Relaxed structures: Mg2Pb

Hydrostatic pressure was applied to Mg2Pb. The atoms and the lattice relaxed at each pressure.

Mg2Pb (Fm-3m), relaxed in r2SCAN (VASP):
{"group": "Fm-3m", "cell": {"a": 6.823}, "sites": [["Mg", "8c", 0.25, 0.25, 0.25], ["Pb", "4a", 0, 0, 0]]}

Mg2Pb (Fm-3m), relaxed in MS2 (GPAW):
{"group": "Fm-3m", "cell": {"a": 6.835}, "sites": [["Mg", "8c", 0.25, 0.25, 0.25], ["Pb", "4a", 0, 0, 0]]}

Mg2Pb (Fm-3m), at 2 GPa, relaxed in r2SCAN (VASP):
{"group": "Fm-3m", "cell": {"a": 6.725}, "sites": [["Mg", "8c", 0.25, 0.25, 0.25], ["Pb", "4a", 0, 0, 0]]}

Mg2Pb (Fm-3m), at 2 GPa, relaxed in PBEsol (GPAW):
{"group": "Fm-3m", "cell": {"a": 6.715}, "sites": [["Mg", "8c", 0.25, 0.25, 0.25], ["Pb", "4a", 0, 0, 0]]}

Mg2Pb (Fm-3m), at 2 GPa, relaxed in PBE (ABINIT):
{"group": "Fm-3m", "cell": {"a": 6.805}, "sites": [["Mg", "8c", 0.25, 0.25, 0.25], ["Pb", "4a", 0, 0, 0]]}

Mg2Pb (Fm-3m), at 2 GPa, relaxed in MS2 (GPAW):
{"group": "Fm-3m", "cell": {"a": 6.732}, "sites": [["Mg", "8c", 0.25, 0.25, 0.25], ["Pb", "4a", 0, 0, 0]]}

Mg2Pb (Fm-3m), at 4 GPa, relaxed in r2SCAN (VASP):
{"group": "Fm-3m", "cell": {"a": 6.644}, "sites": [["Mg", "8c", 0.25, 0.25, 0.25], ["Pb", "4a", 0, 0, 0]]}

Mg2Pb (Fm-3m), at 4 GPa, relaxed in PBEsol (GPAW):
{"group": "Fm-3m", "cell": {"a": 6.631}, "sites": [["Mg", "8c", 0.25, 0.25, 0.25], ["Pb", "4a", 0, 0, 0]]}

Mg2Pb (Fm-3m), at 4 GPa, relaxed in PBE (ABINIT):
{"group": "Fm-3m", "cell": {"a": 6.711}, "sites": [["Mg", "8c", 0.25, 0.25, 0.25], ["Pb", "4a", 0, 0, 0]]}

Mg2Pb (Fm-3m), at 4 GPa, relaxed in MS2 (GPAW):
{"group": "Fm-3m", "cell": {"a": 6.647}, "sites": [["Mg", "8c", 0.25, 0.25, 0.25], ["Pb", "4a", 0, 0, 0]]}

Mg2Pb (Fm-3m), at 8 GPa, relaxed in r2SCAN (VASP):
{"group": "Fm-3m", "cell": {"a": 6.512}, "sites": [["Mg", "8c", 0.25, 0.25, 0.25], ["Pb", "4a", 0, 0, 0]]}

Mg2Pb (Fm-3m), at 8 GPa, relaxed in PBEsol (GPAW):
{"group": "Fm-3m", "cell": {"a": 6.495}, "sites": [["Mg", "8c", 0.25, 0.25, 0.25], ["Pb", "4a", 0, 0, 0]]}

Mg2Pb (Fm-3m), at 8 GPa, relaxed in PBE (ABINIT):
{"group": "Fm-3m", "cell": {"a": 6.563}, "sites": [["Mg", "8c", 0.25, 0.25, 0.25], ["Pb", "4a", 0, 0, 0]]}

Mg2Pb (Fm-3m), at 8 GPa, relaxed in MS2 (GPAW):
{"group": "Fm-3m", "cell": {"a": 6.512}, "sites": [["Mg", "8c", 0.25, 0.25, 0.25], ["Pb", "4a", 0, 0, 0]]}
